Relaxed structures: Ga4N3P

In Ga4N3P, every P atom was replaced by As or Sb. Each began in the structure of Ga4N3P, and the atoms and the lattice relaxed within its symmetry.

Ga4N3P (P3m1), relaxed in LDA (CP2K):
{"group": "P3m1", "cell": {"a": 3.31, "c": 11.033}, "sites": [["Ga", "1b", "1/3", "2/3", 0.5296], ["Ga", "1b", "1/3", "2/3", 0.989], ["Ga", "1c", "2/3", "1/3", 0.2178], ["Ga", "1c", "2/3", "1/3", 0.7595], ["N", "1b", "1/3", "2/3", 0.8123], ["N", "1c", "2/3", "1/3", 0.042], ["N", "1c", "2/3", "1/3", 0.5824], ["P", "1b", "1/3", "2/3", 0.3175]]}

Ga4N3Sb (P3m1), unstable to distortion according to a learned potential, relaxed in r2SCAN (VASP):
{"group": "P3m1", "cell": {"a": 3.172, "c": 14.273}, "sites": [["Ga", "1b", "1/3", "2/3", 0.5811], ["Ga", "1b", "1/3", "2/3", 0.9476], ["Ga", "1c", "2/3", "1/3", 0.1326], ["Ga", "1c", "2/3", "1/3", 0.7652], ["N", "1b", "1/3", "2/3", 0.8107], ["N", "1c", "2/3", "1/3", 0.6286], ["N", "1c", "2/3", "1/3", 0.9928], ["Sb", "1b", "1/3", "2/3", 0.3915]]}

Ga4N3Sb (P3m1), unstable to distortion according to a learned potential, relaxed in PBEsol (VASP):
{"group": "P3m1", "cell": {"a": 3.164, "c": 13.811}, "sites": [["Ga", "1b", "1/3", "2/3", 0.5748], ["Ga", "1b", "1/3", "2/3", 0.953], ["Ga", "1c", "2/3", "1/3", 0.144], ["Ga", "1c", "2/3", "1/3", 0.7649], ["N", "1b", "1/3", "2/3", 0.8117], ["N", "1c", "2/3", "1/3", 0.6237], ["N", "1c", "2/3", "1/3", 0.9993], ["Sb", "1b", "1/3", "2/3", 0.3786]]}

Ga4N3Sb (P3m1), unstable to distortion according to a learned potential, relaxed in LDA (CP2K):
{"group": "P3m1", "cell": {"a": 3.151, "c": 13.784}, "sites": [["Ga", "1b", "1/3", "2/3", 0.5748], ["Ga", "1b", "1/3", "2/3", 0.9525], ["Ga", "1c", "2/3", "1/3", 0.1431], ["Ga", "1c", "2/3", "1/3", 0.7646], ["N", "1b", "1/3", "2/3", 0.8116], ["N", "1c", "2/3", "1/3", 0.6239], ["N", "1c", "2/3", "1/3", 0.999], ["Sb", "1b", "1/3", "2/3", 0.3805]]}
